Relaxed structures: BaAu2Sb2

In BaAu2Sb2, every Sb atom was replaced by P, As, Sn or Bi. Each began in the structure of BaAu2Sb2, and the atoms and the lattice relaxed within its symmetry.

BaAu2Sb2 (P21/m), relaxed in PBEsol (our DFT code):
{"group": "P2_1/m", "cell": {"a": 4.905, "b": 4.811, "c": 10.948, "beta": 90.97}, "sites": [["Au", "2e", 0.1869, 0.25, 0.9981], ["Au", "2e", 0.2503, 0.75, 0.631], ["Ba", "2e", 0.238, 0.75, 0.2444], ["Sb", "2e", 0.2512, 0.25, 0.4989], ["Sb", "2e", 0.3079, 0.75, 0.8775]]}

BaAu2Sb2 (P21/m), relaxed in r2SCAN (our DFT code):
{"group": "P2_1/m", "cell": {"a": 4.956, "b": 4.874, "c": 11.069, "beta": 90.92}, "sites": [["Au", "2e", 0.1923, 0.25, 0.9984], ["Au", "2e", 0.2488, 0.75, 0.6299], ["Ba", "2e", 0.2394, 0.75, 0.2431], ["Sb", "2e", 0.2517, 0.25, 0.4992], ["Sb", "2e", 0.3015, 0.75, 0.8762]]}

BaAu2Sb2 (P21/m), relaxed in TM (VASP):
{"group": "P2_1/m", "cell": {"a": 4.889, "b": 4.803, "c": 10.974, "beta": 90.86}, "sites": [["Au", "2e", 0.1906, 0.25, 0.9991], ["Au", "2e", 0.2496, 0.75, 0.6311], ["Ba", "2e", 0.2392, 0.75, 0.2445], ["Sb", "2e", 0.2514, 0.25, 0.4989], ["Sb", "2e", 0.3042, 0.75, 0.8769]]}

BaAu2Sb2 (P21/m), relaxed in HSE06 (our DFT code):
{"group": "P2_1/m", "cell": {"a": 4.927, "b": 4.829, "c": 11.175, "beta": 91.01}, "sites": [["Au", "2e", 0.1883, 0.25, 0.9987], ["Au", "2e", 0.2496, 0.75, 0.6327], ["Ba", "2e", 0.2387, 0.75, 0.243], ["Sb", "2e", 0.2515, 0.25, 0.4987], ["Sb", "2e", 0.305, 0.75, 0.8762]]}

BaAu2Sb2 (P21/m), relaxed in HSE03+SOC (our DFT code):
{"group": "P2_1/m", "cell": {"a": 4.932, "b": 4.828, "c": 11.127, "beta": 91.05}, "sites": [["Au", "2e", 0.187, 0.25, 0.9986], ["Au", "2e", 0.2499, 0.75, 0.632], ["Ba", "2e", 0.2384, 0.75, 0.2433], ["Sb", "2e", 0.2515, 0.25, 0.4989], ["Sb", "2e", 0.306, 0.75, 0.8766]]}

BaAu2Sb2 (P21/m), relaxed in LDA (SIESTA):
{"group": "P2_1/m", "cell": {"a": 4.896, "b": 4.792, "c": 10.919, "beta": 90.78}, "sites": [["Au", "2e", 0.188, 0.25, 0.9979], ["Au", "2e", 0.2476, 0.75, 0.6317], ["Ba", "2e", 0.2388, 0.75, 0.2446], ["Sb", "2e", 0.2523, 0.25, 0.4985], ["Sb", "2e", 0.31, 0.75, 0.8766]]}

BaAu2P2 (P21/m), relaxed in PBEsol (our DFT code) (doubtful):
{"group": "P2_1/m", "cell": {"a": 4.515, "b": 4.561, "c": 9.951, "beta": 90.04}, "sites": [["Au", "2e", 0.2499, 0.75, 0.3861], ["Au", "2e", 0.2568, 0.25, 0.9981], ["Ba", "2e", 0.2493, 0.75, 0.7466], ["P", "2e", 0.2443, 0.75, 0.1308], ["P", "2e", 0.2503, 0.25, 0.499]]}

BaAu2P2 (P21/m), relaxed in HSE03+SOC (our DFT code):
{"group": "P2_1/m", "cell": {"a": 4.533, "b": 4.582, "c": 10.113, "beta": 90.02}, "sites": [["Au", "2e", 0.2498, 0.75, 0.3883], ["Au", "2e", 0.2557, 0.25, 0.9965], ["Ba", "2e", 0.2494, 0.75, 0.7476], ["P", "2e", 0.2457, 0.75, 0.1323], ["P", "2e", 0.2504, 0.25, 0.4995]]}

BaAu2As2 (P21/m), relaxed in HSE06 (our DFT code):
{"group": "P2_1/m", "cell": {"a": 4.692, "b": 4.687, "c": 10.484, "beta": 90.3}, "sites": [["As", "2e", 0.2494, 0.25, 0.501], ["As", "2e", 0.2831, 0.75, 0.8704], ["Au", "2e", 0.2096, 0.25, 0.9984], ["Au", "2e", 0.2497, 0.75, 0.6205], ["Ba", "2e", 0.2519, 0.75, 0.2497]]}

BaAu2As2 (P21/m), relaxed in HSE03+SOC (our DFT code):
{"group": "P2_1/m", "cell": {"a": 4.722, "b": 4.668, "c": 10.421, "beta": 90.26}, "sites": [["As", "2e", 0.2484, 0.25, 0.5003], ["As", "2e", 0.2928, 0.75, 0.8718], ["Au", "2e", 0.2003, 0.25, 0.9964], ["Au", "2e", 0.2502, 0.75, 0.62], ["Ba", "2e", 0.2529, 0.75, 0.2497]]}

BaAu2Sn2 (P21/m), relaxed in PBEsol (our DFT code):
{"group": "P2_1/m", "cell": {"a": 4.837, "b": 4.764, "c": 11.083, "beta": 91.31}, "sites": [["Au", "2e", 0.2025, 0.25, 0.9994], ["Au", "2e", 0.2556, 0.75, 0.6314], ["Ba", "2e", 0.2419, 0.75, 0.2438], ["Sn", "2e", 0.2494, 0.25, 0.4978], ["Sn", "2e", 0.289, 0.75, 0.8776]]}

BaAu2Sn2 (P21/m), relaxed in TM (VASP):
{"group": "P2_1/m", "cell": {"a": 4.818, "b": 4.745, "c": 11.16, "beta": 91.15}, "sites": [["Au", "2e", 0.2061, 0.25, 0.0001], ["Au", "2e", 0.255, 0.75, 0.6328], ["Ba", "2e", 0.2421, 0.75, 0.2445], ["Sn", "2e", 0.2495, 0.25, 0.4969], ["Sn", "2e", 0.286, 0.75, 0.8779]]}

BaAu2Sn2 (P21/m), relaxed in HSE06 (our DFT code):
{"group": "P2_1/m", "cell": {"a": 4.864, "b": 4.812, "c": 11.245, "beta": 91.11}, "sites": [["Au", "2e", 0.2081, 0.25, 0.9993], ["Au", "2e", 0.2589, 0.75, 0.6319], ["Ba", "2e", 0.2448, 0.75, 0.2433], ["Sn", "2e", 0.246, 0.25, 0.4982], ["Sn", "2e", 0.2826, 0.75, 0.8779]]}

BaAu2Sn2 (P21/m), relaxed in HSE03+SOC (our DFT code):
{"group": "P2_1/m", "cell": {"a": 4.869, "b": 4.803, "c": 11.199, "beta": 91.31}, "sites": [["Au", "2e", 0.2029, 0.25, 0.9992], ["Au", "2e", 0.2575, 0.75, 0.6313], ["Ba", "2e", 0.2435, 0.75, 0.2439], ["Sn", "2e", 0.2479, 0.25, 0.4982], ["Sn", "2e", 0.2866, 0.75, 0.8781]]}

BaAu2Sn2 (P21/m), relaxed in LDA (SIESTA):
{"group": "P2_1/m", "cell": {"a": 4.821, "b": 4.758, "c": 10.966, "beta": 90.99}, "sites": [["Au", "2e", 0.2097, 0.25, 0.9998], ["Au", "2e", 0.2526, 0.75, 0.6311], ["Ba", "2e", 0.2434, 0.75, 0.2441], ["Sn", "2e", 0.2506, 0.25, 0.4976], ["Sn", "2e", 0.285, 0.75, 0.8766]]}

BaAu2Bi2 (P21/m), relaxed in PBEsol (our DFT code):
{"group": "P2_1/m", "cell": {"a": 5.07, "b": 4.843, "c": 11.403, "beta": 91.67}, "sites": [["Au", "2e", 0.1664, 0.25, 0.9988], ["Au", "2e", 0.252, 0.75, 0.6368], ["Ba", "2e", 0.2216, 0.75, 0.2445], ["Bi", "2e", 0.2524, 0.25, 0.4964], ["Bi", "2e", 0.3258, 0.75, 0.8797]]}

BaAu2Bi2 (P21/m), relaxed in r2SCAN (our DFT code):
{"group": "P2_1/m", "cell": {"a": 5.101, "b": 4.911, "c": 11.552, "beta": 91.51}, "sites": [["Au", "2e", 0.1698, 0.25, 0.9976], ["Au", "2e", 0.2485, 0.75, 0.6368], ["Ba", "2e", 0.224, 0.75, 0.2435], ["Bi", "2e", 0.2536, 0.25, 0.4977], ["Bi", "2e", 0.3208, 0.75, 0.8786]]}

BaAu2Bi2 (P21/m), relaxed in HSE06 (our DFT code):
{"group": "P2_1/m", "cell": {"a": 5.067, "b": 4.897, "c": 11.62, "beta": 91.47}, "sites": [["Au", "2e", 0.1696, 0.25, 0.9975], ["Au", "2e", 0.2498, 0.75, 0.6384], ["Ba", "2e", 0.2267, 0.75, 0.2429], ["Bi", "2e", 0.2528, 0.25, 0.4982], ["Bi", "2e", 0.3205, 0.75, 0.8787]]}

BaAu2Bi2 (P21/m), relaxed in HSE03+SOC (our DFT code):
{"group": "P2_1/m", "cell": {"a": 5.091, "b": 4.883, "c": 11.666, "beta": 91.72}, "sites": [["Au", "2e", 0.164, 0.25, 0.9975], ["Au", "2e", 0.2461, 0.75, 0.6398], ["Ba", "2e", 0.2223, 0.75, 0.2447], ["Bi", "2e", 0.2548, 0.25, 0.4983], ["Bi", "2e", 0.3241, 0.75, 0.8781]]}

BaAu2Bi2 (P21/m), held on the lattice of BaAu2Sb2, relaxed in PBEsol (our DFT code):
{"group": "P2_1/m", "cell": {"a": 4.904, "b": 4.812, "c": 10.949, "beta": 90.96}, "sites": [["Au", "2e", 0.1654, 0.25, 0.9941], ["Au", "2e", 0.2429, 0.75, 0.6357], ["Ba", "2e", 0.2305, 0.75, 0.2463], ["Bi", "2e", 0.2553, 0.25, 0.4995], ["Bi", "2e", 0.3305, 0.75, 0.8798]]}

BaAu2Bi2 (P21/m), held on the lattice of BaAu2Sb2, relaxed in r2SCAN (our DFT code):
{"group": "P2_1/m", "cell": {"a": 4.956, "b": 4.874, "c": 11.069, "beta": 90.91}, "sites": [["Au", "2e", 0.1694, 0.25, 0.9943], ["Au", "2e", 0.2414, 0.75, 0.6349], ["Ba", "2e", 0.2315, 0.75, 0.2451], ["Bi", "2e", 0.2557, 0.25, 0.5001], ["Bi", "2e", 0.3249, 0.75, 0.8788]]}

BaAu2Bi2 (P21/m), held on the lattice of BaAu2Sb2, relaxed in HSE06 (our DFT code):
{"group": "P2_1/m", "cell": {"a": 4.928, "b": 4.827, "c": 11.176, "beta": 91.02}, "sites": [["Au", "2e", 0.1685, 0.25, 0.9952], ["Au", "2e", 0.2441, 0.75, 0.6371], ["Ba", "2e", 0.2313, 0.75, 0.2447], ["Bi", "2e", 0.2544, 0.25, 0.4992], ["Bi", "2e", 0.3257, 0.75, 0.8787]]}

BaAu2Bi2 (P21/m), held on the lattice of BaAu2Sb2, relaxed in HSE03+SOC (our DFT code):
{"group": "P2_1/m", "cell": {"a": 4.933, "b": 4.827, "c": 11.127, "beta": 91.06}, "sites": [["Au", "2e", 0.1656, 0.25, 0.9951], ["Au", "2e", 0.2407, 0.75, 0.6371], ["Ba", "2e", 0.2299, 0.75, 0.246], ["Bi", "2e", 0.2561, 0.25, 0.4987], ["Bi", "2e", 0.3285, 0.75, 0.878]]}
